Relaxed structures: In4GaPSb4

In In4GaPSb4, every Ga atom was replaced by B or Al. Each began in the structure of In4GaPSb4, and the atoms and the lattice relaxed within its symmetry.

In4GaPSb4 (R3m), relaxed in PBEsol:
{"group": "R3m", "cell": {"a": 4.471, "c": 54.903}, "sites": [["Ga", "3a", 0, 0, 0.004], ["In", "3a", 0, 0, 0.2004], ["In", "3a", 0, 0, 0.3938], ["In", "3a", 0, 0, 0.6038], ["In", "3a", 0, 0, 0.7971], ["P", "3a", 0, 0, 0.3474], ["Sb", "3a", 0, 0, 0.1493], ["Sb", "3a", 0, 0, 0.5526], ["Sb", "3a", 0, 0, 0.7461], ["Sb", "3a", 0, 0, 0.9556]]}

In4BPSb4 (R3m), unstable to distortion according to a learned potential, relaxed in PBEsol:
{"group": "R3m", "cell": {"a": 4.381, "c": 54.057}, "sites": [["B", "3a", 0, 0, 0.0019], ["In", "3a", 0, 0, 0.2015], ["In", "3a", 0, 0, 0.3901], ["In", "3a", 0, 0, 0.6069], ["In", "3a", 0, 0, 0.7959], ["P", "3a", 0, 0, 0.3436], ["Sb", "3a", 0, 0, 0.1498], ["Sb", "3a", 0, 0, 0.5552], ["Sb", "3a", 0, 0, 0.7445], ["Sb", "3a", 0, 0, 0.9604]]}

In4AlPSb4 (R3m), relaxed in PBEsol:
{"group": "R3m", "cell": {"a": 4.462, "c": 54.937}, "sites": [["Al", "3a", 0, 0, 0.996], ["In", "3a", 0, 0, 0.2028], ["In", "3a", 0, 0, 0.3964], ["In", "3a", 0, 0, 0.6062], ["In", "3a", 0, 0, 0.7996], ["P", "3a", 0, 0, 0.6528], ["Sb", "3a", 0, 0, 0.0444], ["Sb", "3a", 0, 0, 0.2538], ["Sb", "3a", 0, 0, 0.4474], ["Sb", "3a", 0, 0, 0.8506]]}
